Relaxed structures: Co23B6

In Co23B6, one Co atom in 23 (next to 12 Co) was replaced by Al, Mn or Cu. All runs used one cell of 29 atoms, in which the atoms and the lattice relaxed.

Co23B6 (Fm-3m), spin-polarized, relaxed in PBEsol:
{"group": "Fm-3m", "cell": {"a": 10.276}, "sites": [["B", "24e", 0, 0, 0.2763], ["Co", "4a", 0, 0, 0], ["Co", "8c", 0.25, 0.25, 0.25], ["Co", "32f", 0.12, 0.12, 0.38], ["Co", "48h", 0, 0.1688, 0.1688]]}

Al substituting for Co (next to 12 Co) in Co23B6 (Fm-3m), 1 in 23, spin-polarized, relaxed in PBEsol:
{"group": "Fm-3m", "cell": {"a": 10.295}, "sites": [["Al", "4a", 0, 0, 0], ["B", "24e", 0, 0, 0.2767], ["Co", "8c", 0.25, 0.25, 0.25], ["Co", "32f", 0.1199, 0.1199, 0.3801], ["Co", "48h", 0, 0.1704, 0.1704]]}

Al substituting for Co (next to 12 Co) in Co23B6 (Fm-3m), 1 in 23, spin-polarized, relaxed in r2SCAN (doubtful):
{"group": "Fm-3m", "cell": {"a": 10.381}, "sites": [["Al", "4a", 0, 0, 0], ["B", "24e", 0, 0, 0.2747], ["Co", "8c", 0.25, 0.25, 0.25], ["Co", "32f", 0.12, 0.12, 0.38], ["Co", "48h", 0, 0.1718, 0.1718]]}

Mn substituting for Co (next to 12 Co) in Co23B6 (Fm-3m), 1 in 23, spin-polarized, relaxed in PBEsol:
{"group": "Fm-3m", "cell": {"a": 10.29}, "sites": [["B", "24e", 0, 0, 0.2743], ["Co", "8c", 0.25, 0.25, 0.25], ["Co", "32f", 0.1198, 0.1198, 0.3802], ["Co", "48h", 0, 0.17, 0.17], ["Mn", "4a", 0, 0, 0]]}

Mn substituting for Co (next to 12 Co) in Co23B6 (Fm-3m), 1 in 23, spin-polarized, relaxed in r2SCAN (doubtful):
{"group": "Fm-3m", "cell": {"a": 10.394}, "sites": [["B", "24e", 0, 0, 0.2718], ["Co", "8c", 0.25, 0.25, 0.25], ["Co", "32f", 0.1197, 0.1197, 0.3803], ["Co", "48h", 0, 0.1725, 0.1725], ["Mn", "4a", 0, 0, 0]]}

Cu substituting for Co (next to 12 Co) in Co23B6 (Fm-3m), 1 in 23, spin-polarized, relaxed in PBEsol:
{"group": "Fm-3m", "cell": {"a": 10.285}, "sites": [["B", "24e", 0, 0, 0.2766], ["Co", "8c", 0.25, 0.25, 0.25], ["Co", "32f", 0.12, 0.12, 0.38], ["Co", "48h", 0, 0.1701, 0.1701], ["Cu", "4a", 0, 0, 0]]}

Cu substituting for Co (next to 12 Co) in Co23B6 (Fm-3m), 1 in 23, spin-polarized, relaxed in r2SCAN:
{"group": "Fm-3m", "cell": {"a": 10.361}, "sites": [["B", "24e", 0, 0, 0.2759], ["Co", "8c", 0.25, 0.25, 0.25], ["Co", "32f", 0.1198, 0.1198, 0.3802], ["Co", "48h", 0, 0.1711, 0.1711], ["Cu", "4a", 0, 0, 0]]}
